Relaxed structures: Ag9Cu9Al17In

A second In atom was put on Al sites at different distances from the first, in In-doped AgCuAl2. All runs used one cell of 36 atoms, in which the atoms and the lattice relaxed.

Ag9Cu9Al17In (R3m), relaxed in r2SCAN:
{"group": "R3m", "cell": {"a": 8.605, "c": 25.824}, "sites": [["Ag", "9b", 0.1074, 0.5537, 0.5878], ["Ag", "9b", 0.1107, 0.5554, 0.2517], ["Ag", "9b", 0.111, 0.5555, 0.9197], ["Al", "3a", 0, 0, 0.1663], ["Al", "3a", 0, 0, 0.4983], ["Al", "9b", 0.2198, 0.4395, 0.4094], ["Al", "9b", 0.2219, 0.1109, 0.079], ["Al", "9b", 0.2221, 0.4441, 0.0778], ["Al", "18c", 0.0061, 0.3338, 0.1653], ["Cu", "3a", 0, 0, 0.0049], ["Cu", "3a", 0, 0, 0.3373], ["Cu", "3a", 0, 0, 0.67], ["Cu", "18c", 0.0045, 0.3358, 0.6705], ["In", "3a", 0, 0, 0.8322]]}

Ag9Cu9Al17In (R3m), relaxed in PBEsol:
{"group": "R3m", "cell": {"a": 8.602, "c": 25.613}, "sites": [["Ag", "9b", 0.1079, 0.5539, 0.5871], ["Ag", "9b", 0.1107, 0.5554, 0.2519], ["Ag", "9b", 0.1108, 0.5554, 0.9201], ["Al", "3a", 0, 0, 0.1675], ["Al", "3a", 0, 0, 0.4993], ["Al", "9b", 0.2195, 0.4389, 0.4086], ["Al", "9b", 0.2215, 0.1107, 0.079], ["Al", "9b", 0.2221, 0.4441, 0.0777], ["Al", "18c", 0.0057, 0.3339, 0.1662], ["Cu", "3a", 0, 0, 0.0042], ["Cu", "3a", 0, 0, 0.3372], ["Cu", "3a", 0, 0, 0.6694], ["Cu", "18c", 0.0066, 0.3386, 0.67], ["In", "3a", 0, 0, 0.8315]]}

Ag9Cu9Al16In2 (Cm), close pair, relaxed in r2SCAN:
{"group": "Cm", "cell": {"a": 15.011, "b": 8.713, "c": 9.966, "beta": 120.35}, "sites": [["Ag", "2a", 0.1312, 0.5, 0.2268], ["Ag", "2a", 0.3062, 0, 0.2569], ["Ag", "2a", 0.4677, 0.5, 0.2382], ["Ag", "4b", 0.1411, 0.1687, 0.2506], ["Ag", "4b", 0.3024, 0.3331, 0.2373], ["Ag", "4b", 0.4672, 0.1656, 0.2337], ["Al", "2a", 0.0008, 0.5, 0.5006], ["Al", "2a", 0.0318, 0, 0.7619], ["Al", "2a", 0.1984, 0.5, 0.7605], ["Al", "2a", 0.3325, 0.5, 0.4949], ["Al", "4b", 0.034, 0.3322, 0.7641], ["Al", "4b", 0.1654, 0.3409, 0.4979], ["Al", "4b", 0.1965, 0.1777, 0.7711], ["Al", "4b", 0.3392, 0.1736, 0.5051], ["Al", "4b", 0.3636, 0.3402, 0.7579], ["Al", "4b", 0.4988, 0.3299, 0.5007], ["Cu", "2a", 0.166, 0.5, 0.9834], ["Cu", "2a", 0.3029, 0, 0.9947], ["Cu", "2a", 0.4972, 0.5, 0.9885], ["Cu", "4b", 0.007, 0.2898, 0.9916], ["Cu", "4b", 0.1595, 0.1607, 0.9915], ["Cu", "4b", 0.3323, 0.3399, 0.985], ["In", "2a", 0.1713, 0, 0.5122], ["In", "2a", 0.38, 0, 0.8084]]}

Ag9Cu9Al16In2 (Cm), close pair, relaxed in PBEsol:
{"group": "Cm", "cell": {"a": 14.994, "b": 8.718, "c": 9.901, "beta": 120.58}, "sites": [["Ag", "2a", 0.1302, 0.5, 0.224], ["Ag", "2a", 0.3057, 0, 0.2577], ["Ag", "2a", 0.4689, 0.5, 0.2409], ["Ag", "4b", 0.1414, 0.168, 0.252], ["Ag", "4b", 0.302, 0.3326, 0.236], ["Ag", "4b", 0.4665, 0.1653, 0.2324], ["Al", "2a", 0.0314, 0, 0.7611], ["Al", "2a", 0.1983, 0.5, 0.7595], ["Al", "2a", 0.331, 0.5, 0.4904], ["Al", "2a", 0.5, 0, 0.4975], ["Al", "4b", 0.0341, 0.3327, 0.7654], ["Al", "4b", 0.1642, 0.341, 0.4943], ["Al", "4b", 0.1976, 0.1786, 0.7738], ["Al", "4b", 0.3387, 0.1741, 0.5035], ["Al", "4b", 0.3636, 0.34, 0.7574], ["Al", "4b", 0.4985, 0.3298, 0.4978], ["Cu", "2a", 0.1678, 0.5, 0.984], ["Cu", "2a", 0.303, 0, 0.9968], ["Cu", "2a", 0.4976, 0.5, 0.9901], ["Cu", "4b", 0.0069, 0.2885, 0.9931], ["Cu", "4b", 0.1588, 0.1588, 0.993], ["Cu", "4b", 0.3339, 0.3429, 0.9863], ["In", "2a", 0.1727, 0, 0.5148], ["In", "2a", 0.3812, 0, 0.813]]}

Ag9Cu9Al16In2 (Cm), middle pair, relaxed in r2SCAN:
{"group": "Cm", "cell": {"a": 15.026, "b": 8.685, "c": 9.961, "beta": 120.15}, "sites": [["Ag", "2a", 0.1351, 0.5, 0.2391], ["Ag", "2a", 0.2998, 0, 0.2354], ["Ag", "2a", 0.4659, 0.5, 0.2459], ["Ag", "4b", 0.1308, 0.1681, 0.2226], ["Ag", "4b", 0.3068, 0.3344, 0.2546], ["Ag", "4b", 0.4698, 0.167, 0.2429], ["Al", "2a", 0.0009, 0.5, 0.502], ["Al", "2a", 0.2005, 0.5, 0.7662], ["Al", "2a", 0.3334, 0.5, 0.5049], ["Al", "2a", 0.3681, 0, 0.766], ["Al", "4b", 0.0009, 0.1726, 0.5068], ["Al", "4b", 0.0324, 0.3398, 0.7651], ["Al", "4b", 0.1666, 0.3392, 0.5006], ["Al", "4b", 0.2026, 0.1726, 0.7667], ["Al", "4b", 0.3373, 0.1677, 0.5016], ["Al", "4b", 0.3621, 0.3295, 0.7609], ["Cu", "2a", 0.1672, 0.5, 0.9918], ["Cu", "2a", 0.3295, 0, 0.9859], ["Cu", "2a", 0.4711, 0.5, 0.9892], ["Cu", "4b", 0.1776, 0.2037, 0.9936], ["Cu", "4b", 0.3305, 0.3341, 0.9914], ["Cu", "4b", 0.4916, 0.1647, 0.9849], ["In", "2a", 0.0432, 0, 0.7949], ["In", "2a", 0.1673, 0, 0.4955]]}

Ag9Cu9Al16In2 (Cm), middle pair, relaxed in PBEsol:
{"group": "Cm", "cell": {"a": 15.006, "b": 8.679, "c": 9.898, "beta": 120.35}, "sites": [["Ag", "2a", 0.1341, 0.5, 0.2358], ["Ag", "2a", 0.2994, 0, 0.2341], ["Ag", "2a", 0.4667, 0.5, 0.2476], ["Ag", "4b", 0.132, 0.1679, 0.2258], ["Ag", "4b", 0.3071, 0.335, 0.2546], ["Ag", "4b", 0.4694, 0.1671, 0.2419], ["Al", "2a", 0.1998, 0.5, 0.764], ["Al", "2a", 0.3325, 0.5, 0.5027], ["Al", "2a", 0.3697, 0, 0.769], ["Al", "2a", 0.4995, 0, 0.4982], ["Al", "4b", 0.0006, 0.1726, 0.5052], ["Al", "4b", 0.0324, 0.3397, 0.7657], ["Al", "4b", 0.1654, 0.3385, 0.4963], ["Al", "4b", 0.2029, 0.1724, 0.7686], ["Al", "4b", 0.336, 0.1672, 0.4988], ["Al", "4b", 0.3621, 0.3303, 0.7611], ["Cu", "2a", 0.1695, 0.5, 0.9922], ["Cu", "2a", 0.3305, 0, 0.9875], ["Cu", "2a", 0.4729, 0.5, 0.9916], ["Cu", "4b", 0.1769, 0.2034, 0.9952], ["Cu", "4b", 0.3303, 0.3364, 0.9925], ["Cu", "4b", 0.492, 0.169, 0.9863], ["In", "2a", 0.0434, 0, 0.7959], ["In", "2a", 0.168, 0, 0.4974]]}

Ag9Cu9Al16In2 (Cm), far pair, relaxed in r2SCAN:
{"group": "Cm", "cell": {"a": 15.054, "b": 8.676, "c": 9.966, "beta": 120.27}, "sites": [["Ag", "2a", 0.0397, 0, 0.7772], ["Ag", "2a", 0.1968, 0.5, 0.7571], ["Ag", "2a", 0.3606, 0, 0.7456], ["Ag", "4b", 0.0248, 0.3342, 0.7435], ["Ag", "4b", 0.2005, 0.1661, 0.7691], ["Ag", "4b", 0.3656, 0.33, 0.7671], ["Al", "2a", 0.1304, 0.5, 0.2304], ["Al", "2a", 0.1666, 0, 0.5021], ["Al", "2a", 0.4696, 0.5, 0.241], ["Al", "2a", 0.4993, 0, 0.4921], ["Al", "4b", 0.0039, 0.1685, 0.4999], ["Al", "4b", 0.1316, 0.1697, 0.239], ["Al", "4b", 0.1642, 0.3307, 0.5001], ["Al", "4b", 0.3014, 0.3366, 0.2318], ["Al", "4b", 0.3302, 0.1624, 0.4916], ["Al", "4b", 0.4702, 0.1708, 0.2364], ["Cu", "2a", 0.0043, 0, 0.0184], ["Cu", "2a", 0.1676, 0.5, 0.0075], ["Cu", "2a", 0.3619, 0, 0.0072], ["Cu", "4b", 0.0035, 0.3361, 0.009], ["Cu", "4b", 0.1539, 0.2061, 0.0068], ["Cu", "4b", 0.34, 0.3399, 0.0149], ["In", "2a", 0.2882, 0, 0.1994], ["In", "2a", 0.3357, 0.5, 0.5036]]}

Ag9Cu9Al16In2 (Cm), far pair, relaxed in PBEsol:
{"group": "Cm", "cell": {"a": 15.093, "b": 8.652, "c": 9.892, "beta": 120.42}, "sites": [["Ag", "2a", 0.0383, 0, 0.7723], ["Ag", "2a", 0.1981, 0.5, 0.7615], ["Ag", "2a", 0.361, 0, 0.7462], ["Ag", "4b", 0.0244, 0.3348, 0.7433], ["Ag", "4b", 0.2019, 0.1666, 0.7735], ["Ag", "4b", 0.3649, 0.3306, 0.7626], ["Al", "2a", 0.0009, 0.5, 0.4957], ["Al", "2a", 0.1288, 0.5, 0.23], ["Al", "2a", 0.1682, 0, 0.5071], ["Al", "2a", 0.4706, 0.5, 0.2423], ["Al", "4b", 0.0056, 0.1678, 0.5038], ["Al", "4b", 0.1312, 0.1692, 0.2398], ["Al", "4b", 0.1661, 0.331, 0.5049], ["Al", "4b", 0.2997, 0.3363, 0.2248], ["Al", "4b", 0.3307, 0.1629, 0.4924], ["Al", "4b", 0.4701, 0.1703, 0.2382], ["Cu", "2a", 0.0045, 0, 0.0157], ["Cu", "2a", 0.1618, 0.5, 0.005], ["Cu", "2a", 0.362, 0, 0.0076], ["Cu", "4b", 0.0017, 0.3345, 0.0079], ["Cu", "4b", 0.1501, 0.2024, 0.0051], ["Cu", "4b", 0.3455, 0.34, 0.014], ["In", "2a", 0.2871, 0, 0.1974], ["In", "2a", 0.3349, 0.5, 0.4988]]}

AgCuAl2 (R3m), relaxed in r2SCAN:
{"group": "R3m", "cell": {"a": 8.554, "c": 25.719}, "sites": [["Ag", "9b", 0.1111, 0.5556, 0.5857], ["Ag", "9b", 0.1111, 0.2222, 0.5857], ["Ag", "9b", 0.1111, 0.5556, 0.919], ["Al", "3a", 0, 0, 0.1655], ["Al", "3a", 0, 0, 0.4988], ["Al", "3a", 0, 0, 0.8321], ["Al", "9b", 0.2222, 0.1111, 0.0783], ["Al", "9b", 0.2222, 0.4444, 0.0783], ["Al", "9b", 0.2222, 0.1111, 0.745], ["Al", "18c", 0, 0.3333, 0.1654], ["Cu", "3a", 0, 0, 0.0039], ["Cu", "3a", 0, 0, 0.3372], ["Cu", "3a", 0, 0, 0.6706], ["Cu", "18c", 0.0001, 0.3334, 0.6706]]}
